Relaxed structures: TaRuO4

In TaRuO4, every Ta atom was replaced by V or Nb. Each began in the structure of TaRuO4, and the atoms and the lattice relaxed within its symmetry.

TaRuO4 (Cmmm), spin-polarized, relaxed in r2SCAN (our DFT code):
{"group": "Cmmm", "cell": {"a": 6.632, "b": 6.683, "c": 3.059}, "sites": [["O", "4g", 0.2025, 0.5, 0], ["O", "4j", 0, 0.1919, 0.5], ["Ru", "2c", 0, 0.5, 0.5], ["Ta", "2a", 0, 0, 0]]}

TaRuO4 (Cmmm), spin-polarized, relaxed in AM05 (VASP) (doubtful):
{"group": "Cmmm", "cell": {"a": 6.48, "b": 6.599, "c": 3.107}, "sites": [["O", "4g", 0.1936, 0.5, 0], ["O", "4j", 0, 0.1933, 0.5], ["Ru", "2c", 0, 0.5, 0.5], ["Ta", "2a", 0, 0, 0]]}

TaRuO4 (Cmmm), spin-polarized, relaxed in mBEEF (VASP):
{"group": "Cmmm", "cell": {"a": 6.635, "b": 6.698, "c": 3.047}, "sites": [["O", "4g", 0.2032, 0.5, 0], ["O", "4j", 0, 0.191, 0.5], ["Ru", "2c", 0, 0.5, 0.5], ["Ta", "2a", 0, 0, 0]]}

TaRuO4 (Cmmm), spin-polarized, relaxed in HSE06 (our DFT code):
{"group": "Cmmm", "cell": {"a": 6.552, "b": 6.678, "c": 3.094}, "sites": [["O", "4g", 0.1998, 0.5, 0], ["O", "4j", 0, 0.1886, 0.5], ["Ru", "2c", 0, 0.5, 0.5], ["Ta", "2a", 0, 0, 0]]}

VRuO4 (Cmmm), relaxed in r2SCAN (our DFT code):
{"group": "Cmmm", "cell": {"a": 6.522, "b": 6.607, "c": 2.781}, "sites": [["O", "4h", 0.1965, 0, 0.5], ["O", "4i", 0, 0.2851, 0], ["Ru", "2c", 0, 0.5, 0.5], ["V", "2a", 0, 0, 0]]}

VRuO4 (Cmmm), relaxed in AM05 (VASP):
{"group": "Cmmm", "cell": {"a": 6.527, "b": 6.63, "c": 2.744}, "sites": [["O", "4h", 0.2006, 0, 0.5], ["O", "4i", 0, 0.2857, 0], ["Ru", "2c", 0, 0.5, 0.5], ["V", "2a", 0, 0, 0]]}

VRuO4 (Cmmm), relaxed in mBEEF (VASP):
{"group": "Cmmm", "cell": {"a": 6.531, "b": 6.602, "c": 2.792}, "sites": [["O", "4h", 0.196, 0, 0.5], ["O", "4i", 0, 0.2863, 0], ["Ru", "2c", 0, 0.5, 0.5], ["V", "2a", 0, 0, 0]]}

VRuO4 (Cmmm), relaxed in HSE06 (our DFT code):
{"group": "Cmmm", "cell": {"a": 6.517, "b": 6.58, "c": 2.749}, "sites": [["O", "4h", 0.1936, 0, 0.5], ["O", "4i", 0, 0.2829, 0], ["Ru", "2c", 0, 0.5, 0.5], ["V", "2a", 0, 0, 0]]}

NbRuO4 (Cmmm), unstable to distortion according to a learned potential, relaxed in AM05 (VASP):
{"group": "Cmmm", "cell": {"a": 6.526, "b": 6.634, "c": 3.096}, "sites": [["Nb", "2a", 0, 0, 0], ["O", "4g", 0.1908, 0.5, 0], ["O", "4j", 0, 0.1985, 0.5], ["Ru", "2c", 0, 0.5, 0.5]]}

NbRuO4 (Cmmm), unstable to distortion according to a learned potential, relaxed in mBEEF (VASP):
{"group": "Cmmm", "cell": {"a": 6.512, "b": 6.61, "c": 3.111}, "sites": [["Nb", "2a", 0, 0, 0], ["O", "4g", 0.1962, 0.5, 0], ["O", "4j", 0, 0.1917, 0.5], ["Ru", "2c", 0, 0.5, 0.5]]}

NbRuO4 (Cmmm), unstable to distortion according to a learned potential, relaxed in HSE06 (our DFT code):
{"group": "Cmmm", "cell": {"a": 6.493, "b": 6.575, "c": 3.105}, "sites": [["Nb", "2a", 0, 0, 0], ["O", "4g", 0.1975, 0.5, 0], ["O", "4j", 0, 0.1921, 0.5], ["Ru", "2c", 0, 0.5, 0.5]]}

VRuO4 (Cmmm), held on the lattice of TaRuO4, spin-polarized, relaxed in r2SCAN (our DFT code):
{"group": "Cmmm", "cell": {"a": 6.632, "b": 6.683, "c": 3.059}, "sites": [["O", "4g", 0.2008, 0.5, 0], ["O", "4j", 0, 0.1902, 0.5], ["Ru", "2c", 0, 0.5, 0.5], ["V", "2a", 0, 0, 0]]}

VRuO4 (Cmmm), held on the lattice of TaRuO4, spin-polarized, relaxed in PBEsol (our DFT code) (doubtful):
{"group": "Cmmm", "cell": {"a": 6.48, "b": 6.594, "c": 3.108}, "sites": [["O", "4g", 0.1967, 0.5, 0], ["O", "4j", 0, 0.1897, 0.5], ["Ru", "2c", 0, 0.5, 0.5], ["V", "2a", 0, 0, 0]]}

VRuO4 (Cmmm), held on the lattice of TaRuO4, spin-polarized, relaxed in mBEEF (VASP):
{"group": "Cmmm", "cell": {"a": 6.635, "b": 6.698, "c": 3.047}, "sites": [["O", "4g", 0.1994, 0.5, 0], ["O", "4j", 0, 0.1908, 0.5], ["Ru", "2c", 0, 0.5, 0.5], ["V", "2a", 0, 0, 0]]}

VRuO4 (Cmmm), held on the lattice of TaRuO4, spin-polarized, relaxed in HSE06 (our DFT code):
{"group": "Cmmm", "cell": {"a": 6.553, "b": 6.679, "c": 3.093}, "sites": [["O", "4g", 0.2002, 0.5, 0], ["O", "4j", 0, 0.1894, 0.5], ["Ru", "2c", 0, 0.5, 0.5], ["V", "2a", 0, 0, 0]]}
